Computed properties of Sc2GaAl3N6 (C2/m)

Sc2GaAl3N6 was derived from ScAlN2 (R-3m; itself made from ScN by substitution) by replacing 33.3% of the Sc by Ga in an ordered pattern.

Method
The geometry is from PBEsol (our DFT code, 420 eV cutoff) under symmetry constraints. Single-point runs followed with the hybrid PBE0 (VASP). Values from the machine-learned potential PET-OMAD-S follow a separate relaxation.

Computing times, on virtual CPUs of a shared Intel Xeon (Granite Rapids) server
Method | k-points | One run
PBEsol (our DFT code) | 5×6×6 | 46 s on 1 CPU
r2SCAN (our DFT code) | 5×6×6 | 26 s on 1 CPU
PBE0 (VASP) | 3×3×3 | not given
PET-OMAD-S | n/a | under 1 s on 1 CPU
One run is the wall time to compute the 12-atom cell from scratch, at fixed geometry with those k-points, plus any analysis of its bands, orbitals and charges, which differs between methods.

The PBE0 k-mesh misses a band edge, which was reached by a step of 0.48 eV along the PBEsol bands.

Structure
data_Sc2GaAl3N6
_symmetry_space_group_name_H-M 'C2/m'
_symmetry_Int_Tables_number 12
_cell_length_a 5.173
_cell_length_b 8.968
_cell_length_c 5.183
_cell_angle_alpha 90
_cell_angle_beta 109.28
_cell_angle_gamma 90
loop_
_atom_site_label
_atom_site_fract_x
_atom_site_fract_y
_atom_site_fract_z
N1 0.738 0 0.2349
N2 0.2467 0.1634 0.2301
Al1 0 0 0
Al2 0 0.3366 0
Ga1 0 0.5 0.5
Sc1 0 0.1671 0.5

Stability
At 0 K, PBEsol finds no imaginary vibration at the zone centre. Its PBEsol energy of mixing from ScAlN2 and GaAlN2 in the R-3m structure is +6 meV/atom.

Properties
Property | Method and value
Band gap (eV) | PBEsol gives 1.65, PBE0 gives 3.75
Formation energy (eV/atom) | PBEsol gives −1.333, PET-OMAD-S gives −1.362
Volume per atom (Å³) | PBEsol gives 9.46, PET-OMAD-S gives 9.46
Mean static permittivity | PBEsol gives 32.7
Bulk modulus (GPa) | PBEsol gives 234, PET-OMAD-S gives 218
Harmonic-mean hole mass (m_e) | PBEsol gives 0.52

In PBEsol the gap is indirect; the valence edge is mainly N p; the conduction edge is mainly Sc d.